SbCrF7 (P21/m)

The starting structure is that of PbTaF7 (P21/m), with Pb replaced by Cr, and Ta replaced by Sb.

Method
VASP relaxed the atoms and the lattice in PBE+U, with PBE PAW potentials (F, Cr_pv, Sb), a 520 eV cutoff, Gaussian smearing of 0.05 eV, U = 3.7 eV on Cr d and 4×3×4 k-points along the computed cell's own vectors. r2SCAN was run once at that geometry, with no U, from the same starting spins. Its potential for Cr has the 3p shell in the core. The spins are collinear and spin–orbit coupling is left out, so no moment has an orbital part. An atom's moment is the part within a sphere round it, so the atoms' moments needn't add up to the cell's. In a test, such moments on V to Ni lay typically 0.2 to 0.4 μB from measured ordered moments. In a test, a search of spin orders like the one below ended with antiparallel spins for three in four known antiferromagnets, and with parallel ones for seven in eight ferromagnets.

Computing times, on virtual CPUs of a shared Intel Xeon server
Method | k-points | Work | Runs | Total CPU time
PBE+U (VASP) | 4×3×4 | 1 cell of 18 atoms, relaxed | 6 | 95 min
r2SCAN (VASP) | 4×3×4 | 1 cell of 18 atoms, fixed geometry | 1 | 55 min
A total includes any relaxation, mostly from another method's geometry, and further runs for band edges, spin states, other properties or references, whose cells and meshes can differ.

A machine-learned potential finds that the relaxed structure, once disturbed, distorts and gains about 84 meV per atom or more. The atoms moved far, or the cell changed much in shape, as it relaxed. So its bonds may not be those of the starting structure. The PBE+U formation energy is against the pure elements, each relaxed by the same method but with no U on Cr. It includes the fitted corrections of Wang et al. (2021) that the Materials Project uses: −0.462 eV for each F and −1.999 eV for each Cr. In a test on known compounds, such values lay typically 0.05 eV per atom from measured enthalpies, and over 0.18 in one case of ten. It doesn't show whether the crystal is stable against other compounds.

Structure
The crystal is monoclinic (P21/m). Its 18-atom cell in extended XYZ format, in Å:
18
Lattice="5.3916 0 0.0973 0 8.5038 0 -0.3774 0 5.4725" pbc="T T T"
F -0.318 6.378 5.471
F 1.131 4.519 1.006
F 3.883 0.267 4.564
F 1.925 3.262 3.421
F 4.492 2.126 2.754
F 0.522 6.378 2.816
F 5.333 2.126 0.098
F 1.925 0.99 3.421
F 3.09 5.242 2.148
F 2.323 6.378 5.022
F 3.09 7.514 2.148
F 3.883 3.985 4.564
F 2.691 2.126 0.547
F 1.131 8.237 1.006
Cr 4.048 6.378 3.825
Cr 0.966 2.126 1.744
Sb 3.316 2.126 4.34
Sb 1.698 6.378 1.23

Spin moments in μB, in the same order of atoms:
PBE+U: 0.00 0.00 0.00 0.00 0.00 0.00 0.00 0.00 0.00 0.00 0.00 0.00 0.00 0.00 3.77 −3.77 0.00 0.00
r2SCAN: 0.00 0.00 0.00 −0.01 0.00 0.00 0.00 −0.01 0.01 0.00 0.01 0.00 0.00 0.00 3.71 −3.71 0.00 0.00

Results
Net spin moment of the 18-atom cell: PBE+U gives 0.00 μB, r2SCAN gives 0.00 μB
Formation energy: PBE+U gives −2.612 eV/atom
Volume: PBE+U gives 13.96 Å³ per atom

In PBE+U the state given has antiparallel spins that cancel, and a gap at the computed k-points. Its spins started with sizes of 4 μB on Cr. The crystal was first relaxed from a start with parallel spins, and one other pattern of signs was then tried at that geometry. That lay 2 meV per atom of Cr below the first state, so it was relaxed in its turn and is the one given. The first had parallel spins, with a net moment of 8.00 μB for this cell. So small a difference leaves the true order open. The relaxation kept the symmetry of the atoms and their starting spins. Any distortions of under 0.02 Å were then averaged out.